Relaxed structures: V4Co4SiGe3

Hydrostatic pressure was applied to V4Co4SiGe3. The atoms and the lattice relaxed at each pressure.

V4Co4SiGe3 (P-43m), at 4 GPa, relaxed in HSE06 (our DFT code):
{"group": "P-43m", "cell": {"a": 5.383}, "sites": [["Co", "4e", 0.253, 0.253, 0.253], ["Ge", "3d", 0, 0, 0.5], ["Si", "1b", 0.5, 0.5, 0.5], ["V", "1a", 0, 0, 0], ["V", "3c", 0, 0.5, 0.5]]}

V4Co4SiGe3 (P-43m), at 4 GPa, relaxed in PBEsol (our DFT code):
{"group": "P-43m", "cell": {"a": 5.391}, "sites": [["Co", "4e", 0.253, 0.253, 0.253], ["Ge", "3d", 0, 0, 0.5], ["Si", "1b", 0.5, 0.5, 0.5], ["V", "1a", 0, 0, 0], ["V", "3c", 0, 0.5, 0.5]]}

V4Co4SiGe3 (P-43m), at 4 GPa, relaxed in r2SCAN (our DFT code):
{"group": "P-43m", "cell": {"a": 5.412}, "sites": [["Co", "4e", 0.2531, 0.2531, 0.2531], ["Ge", "3d", 0, 0, 0.5], ["Si", "1b", 0.5, 0.5, 0.5], ["V", "1a", 0, 0, 0], ["V", "3c", 0, 0.5, 0.5]]}

V4Co4SiGe3 (P-43m), at 8 GPa, relaxed in HSE06 (our DFT code):
{"group": "P-43m", "cell": {"a": 5.353}, "sites": [["Co", "4e", 0.2531, 0.2531, 0.2531], ["Ge", "3d", 0, 0, 0.5], ["Si", "1b", 0.5, 0.5, 0.5], ["V", "1a", 0, 0, 0], ["V", "3c", 0, 0.5, 0.5]]}

V4Co4SiGe3 (P-43m), at 8 GPa, relaxed in PBEsol (our DFT code):
{"group": "P-43m", "cell": {"a": 5.36}, "sites": [["Co", "4e", 0.2531, 0.2531, 0.2531], ["Ge", "3d", 0, 0, 0.5], ["Si", "1b", 0.5, 0.5, 0.5], ["V", "1a", 0, 0, 0], ["V", "3c", 0, 0.5, 0.5]]}

V4Co4SiGe3 (P-43m), at 8 GPa, relaxed in r2SCAN (our DFT code):
{"group": "P-43m", "cell": {"a": 5.379}, "sites": [["Co", "4e", 0.2531, 0.2531, 0.2531], ["Ge", "3d", 0, 0, 0.5], ["Si", "1b", 0.5, 0.5, 0.5], ["V", "1a", 0, 0, 0], ["V", "3c", 0, 0.5, 0.5]]}

V4Co4SiGe3 (P-43m), at 16 GPa, relaxed in HSE06 (our DFT code):
{"group": "P-43m", "cell": {"a": 5.298}, "sites": [["Co", "4e", 0.2531, 0.2531, 0.2531], ["Ge", "3d", 0, 0, 0.5], ["Si", "1b", 0.5, 0.5, 0.5], ["V", "1a", 0, 0, 0], ["V", "3c", 0, 0.5, 0.5]]}

V4Co4SiGe3 (P-43m), at 16 GPa, relaxed in PBEsol (our DFT code):
{"group": "P-43m", "cell": {"a": 5.303}, "sites": [["Co", "4e", 0.2531, 0.2531, 0.2531], ["Ge", "3d", 0, 0, 0.5], ["Si", "1b", 0.5, 0.5, 0.5], ["V", "1a", 0, 0, 0], ["V", "3c", 0, 0.5, 0.5]]}

V4Co4SiGe3 (P-43m), at 16 GPa, relaxed in r2SCAN (our DFT code):
{"group": "P-43m", "cell": {"a": 5.322}, "sites": [["Co", "4e", 0.2531, 0.2531, 0.2531], ["Ge", "3d", 0, 0, 0.5], ["Si", "1b", 0.5, 0.5, 0.5], ["V", "1a", 0, 0, 0], ["V", "3c", 0, 0.5, 0.5]]}

V4Co4SiGe3 (P-43m), at 16 GPa, relaxed in LDA (GPAW):
{"group": "P-43m", "cell": {"a": 5.268}, "sites": [["Co", "4e", 0.253, 0.253, 0.253], ["Ge", "3d", 0, 0, 0.5], ["Si", "1b", 0.5, 0.5, 0.5], ["V", "1a", 0, 0, 0], ["V", "3c", 0, 0.5, 0.5]]}
